Relaxed structures: Sr3P2O8

A uniaxial stress strained Sr3P2O8 along [11-20]. Positive strain is tensile. The atoms and the rest of the lattice relaxed, so that the only stress is the imposed one.

Sr3P2O8 (R-3m), relaxed in LAK (VASP):
{"group": "R-3m", "cell": {"a": 5.422, "c": 19.889}, "sites": [["O", "6c", 0, 0, 0.3297], ["O", "18h", 0.0229, 0.5115, 0.2336], ["P", "6c", 0, 0, 0.4067], ["Sr", "3a", 0, 0, 0], ["Sr", "6c", 0, 0, 0.2063]]}

Sr3P2O8 (R-3m), relaxed in WC (SIESTA):
{"group": "R-3m", "cell": {"a": 5.335, "c": 19.783}, "sites": [["O", "6c", 0, 0, 0.3289], ["O", "18h", 0.0144, 0.5072, 0.2325], ["P", "6c", 0, 0, 0.4071], ["Sr", "3a", 0, 0, 0], ["Sr", "6c", 0, 0, 0.2067]]}

Sr3P2O8 (R-3m), -1% uniaxial strain along [11-20], relaxed in r2SCAN (VASP):
{"group": "C2/m", "cell": {"a": 9.377, "b": 5.34, "c": 7.329, "beta": 115.43}, "sites": [["O", "4i", 0.1684, 0.5, 0.0109], ["O", "4i", 0.222, 0.5, 0.7021], ["O", "8j", 0.0116, 0.2646, 0.3005], ["P", "4i", 0.0926, 0.5, 0.7798], ["Sr", "2a", 0, 0, 0], ["Sr", "4i", 0.2061, 0, 0.6196]]}

Sr3P2O8 (R-3m), -1% uniaxial strain along [11-20], relaxed in PBEsol (Quantum ESPRESSO):
{"group": "C2/m", "cell": {"a": 9.334, "b": 5.315, "c": 7.296, "beta": 115.43}, "sites": [["O", "4i", 0.1692, 0.5, 0.0134], ["O", "4i", 0.2236, 0.5, 0.7012], ["O", "8j", 0.0128, 0.2618, 0.3014], ["P", "4i", 0.0925, 0.5, 0.7798], ["Sr", "2a", 0, 0, 0], ["Sr", "4i", 0.2062, 0, 0.6199]]}

Sr3P2O8 (R-3m), -1% uniaxial strain along [11-20], relaxed in LAK (VASP):
{"group": "C2/m", "cell": {"a": 9.426, "b": 5.368, "c": 7.357, "beta": 115.46}, "sites": [["O", "4i", 0.1684, 0.5, 0.0103], ["O", "4i", 0.2217, 0.5, 0.7023], ["O", "8j", 0.0111, 0.2654, 0.3003], ["P", "4i", 0.0927, 0.5, 0.7797], ["Sr", "2a", 0, 0, 0], ["Sr", "4i", 0.206, 0, 0.6192]]}

Sr3P2O8 (R-3m), -1% uniaxial strain along [11-20], relaxed in WC (SIESTA):
{"group": "C2/m", "cell": {"a": 9.276, "b": 5.282, "c": 7.303, "beta": 115.23}, "sites": [["O", "4i", 0.169, 0.5, 0.0127], ["O", "4i", 0.2249, 0.5, 0.6992], ["O", "8j", 0.0144, 0.259, 0.3034], ["P", "4i", 0.0922, 0.5, 0.7786], ["Sr", "2a", 0, 0, 0], ["Sr", "4i", 0.2065, 0, 0.6203]]}

Sr3P2O8 (R-3m), +1% uniaxial strain along [11-20], relaxed in r2SCAN (VASP):
{"group": "C2/m", "cell": {"a": 9.307, "b": 5.448, "c": 7.281, "beta": 115.05}, "sites": [["O", "4i", 0.1724, 0.5, 0.0117], ["O", "4i", 0.223, 0.5, 0.6989], ["O", "8j", 0.0106, 0.2683, 0.2986], ["P", "4i", 0.094, 0.5, 0.7799], ["Sr", "2a", 0, 0, 0], ["Sr", "4i", 0.2067, 0, 0.619]]}

Sr3P2O8 (R-3m), +1% uniaxial strain along [11-20], relaxed in PBEsol (Quantum ESPRESSO):
{"group": "C2/m", "cell": {"a": 9.263, "b": 5.422, "c": 7.248, "beta": 115.05}, "sites": [["O", "4i", 0.1734, 0.5, 0.0143], ["O", "4i", 0.2245, 0.5, 0.6979], ["O", "8j", 0.0118, 0.2656, 0.2995], ["P", "4i", 0.094, 0.5, 0.7798], ["Sr", "2a", 0, 0, 0], ["Sr", "4i", 0.2069, 0, 0.6193]]}

Sr3P2O8 (R-3m), +1% uniaxial strain along [11-20], relaxed in LAK (VASP):
{"group": "C2/m", "cell": {"a": 9.356, "b": 5.476, "c": 7.308, "beta": 115.09}, "sites": [["O", "4i", 0.1725, 0.5, 0.0113], ["O", "4i", 0.2226, 0.5, 0.6991], ["O", "8j", 0.0102, 0.2691, 0.2982], ["P", "4i", 0.094, 0.5, 0.78], ["Sr", "2a", 0, 0, 0], ["Sr", "4i", 0.2066, 0, 0.6187]]}

Sr3P2O8 (R-3m), +1% uniaxial strain along [11-20], relaxed in WC (SIESTA):
{"group": "C2/m", "cell": {"a": 9.208, "b": 5.389, "c": 7.253, "beta": 114.85}, "sites": [["O", "4i", 0.1733, 0.5, 0.0136], ["O", "4i", 0.2257, 0.5, 0.6958], ["O", "8j", 0.0134, 0.2627, 0.3016], ["P", "4i", 0.0936, 0.5, 0.7786], ["Sr", "2a", 0, 0, 0], ["Sr", "4i", 0.2068, 0, 0.6197]]}

Sr3P2O8 (R-3m), +2% uniaxial strain along [11-20], relaxed in r2SCAN (VASP):
{"group": "C2/m", "cell": {"a": 9.273, "b": 5.501, "c": 7.261, "beta": 114.88}, "sites": [["O", "4i", 0.1744, 0.5, 0.0121], ["O", "4i", 0.2234, 0.5, 0.6974], ["O", "8j", 0.0101, 0.2702, 0.2976], ["P", "4i", 0.0946, 0.5, 0.78], ["Sr", "2a", 0, 0, 0], ["Sr", "4i", 0.2072, 0, 0.6189]]}

Sr3P2O8 (R-3m), +2% uniaxial strain along [11-20], relaxed in PBEsol (Quantum ESPRESSO):
{"group": "C2/m", "cell": {"a": 9.229, "b": 5.476, "c": 7.23, "beta": 114.89}, "sites": [["O", "4i", 0.1756, 0.5, 0.0146], ["O", "4i", 0.2249, 0.5, 0.6964], ["O", "8j", 0.0114, 0.2675, 0.2984], ["P", "4i", 0.0946, 0.5, 0.7799], ["Sr", "2a", 0, 0, 0], ["Sr", "4i", 0.2073, 0, 0.6193]]}

Sr3P2O8 (R-3m), +2% uniaxial strain along [11-20], relaxed in LAK (VASP):
{"group": "C2/m", "cell": {"a": 9.32, "b": 5.531, "c": 7.287, "beta": 114.91}, "sites": [["O", "4i", 0.1745, 0.5, 0.0118], ["O", "4i", 0.2229, 0.5, 0.6976], ["O", "8j", 0.0098, 0.271, 0.2971], ["P", "4i", 0.0947, 0.5, 0.7802], ["Sr", "2a", 0, 0, 0], ["Sr", "4i", 0.2069, 0, 0.6184]]}

Sr3P2O8 (R-3m), +2% uniaxial strain along [11-20], relaxed in WC (SIESTA):
{"group": "C2/m", "cell": {"a": 9.175, "b": 5.442, "c": 7.235, "beta": 114.69}, "sites": [["O", "4i", 0.1753, 0.5, 0.0139], ["O", "4i", 0.2261, 0.5, 0.6943], ["O", "8j", 0.0131, 0.2645, 0.3006], ["P", "4i", 0.0941, 0.5, 0.7786], ["Sr", "2a", 0, 0, 0], ["Sr", "4i", 0.207, 0, 0.6197]]}

Sr3P2O8 (R-3m), +2% uniaxial strain along [11-20], other dimensions held, relaxed in r2SCAN (VASP):
{"group": "C2/m", "cell": {"a": 9.342, "b": 5.501, "c": 7.303, "beta": 115.24}, "sites": [["O", "4i", 0.1736, 0.5, 0.0117], ["O", "4i", 0.2225, 0.5, 0.6989], ["O", "8j", 0.0102, 0.2701, 0.2978], ["P", "4i", 0.0943, 0.5, 0.7801], ["Sr", "2a", 0, 0, 0], ["Sr", "4i", 0.2073, 0, 0.6196]]}

Sr3P2O8 (R-3m), +2% uniaxial strain along [11-20], other dimensions held, relaxed in PBEsol (Quantum ESPRESSO):
{"group": "C2/m", "cell": {"a": 9.298, "b": 5.476, "c": 7.271, "beta": 115.23}, "sites": [["O", "4i", 0.1746, 0.5, 0.0143], ["O", "4i", 0.2241, 0.5, 0.698], ["O", "8j", 0.0115, 0.2674, 0.2986], ["P", "4i", 0.0943, 0.5, 0.7801], ["Sr", "2a", 0, 0, 0], ["Sr", "4i", 0.2075, 0, 0.6198]]}

Sr3P2O8 (R-3m), +2% uniaxial strain along [11-20], other dimensions held, relaxed in LAK (VASP):
{"group": "C2/m", "cell": {"a": 9.391, "b": 5.531, "c": 7.332, "beta": 115.28}, "sites": [["O", "4i", 0.1736, 0.5, 0.0114], ["O", "4i", 0.2222, 0.5, 0.6992], ["O", "8j", 0.0098, 0.2709, 0.2974], ["P", "4i", 0.0944, 0.5, 0.7803], ["Sr", "2a", 0, 0, 0], ["Sr", "4i", 0.2071, 0, 0.6191]]}

Sr3P2O8 (R-3m), +2% uniaxial strain along [11-20], other dimensions held, relaxed in WC (SIESTA):
{"group": "C2/m", "cell": {"a": 9.241, "b": 5.442, "c": 7.278, "beta": 115.04}, "sites": [["O", "4i", 0.1746, 0.5, 0.0135], ["O", "4i", 0.2253, 0.5, 0.6956], ["O", "8j", 0.0131, 0.2643, 0.3007], ["P", "4i", 0.0939, 0.5, 0.7787], ["Sr", "2a", 0, 0, 0], ["Sr", "4i", 0.2073, 0, 0.6202]]}
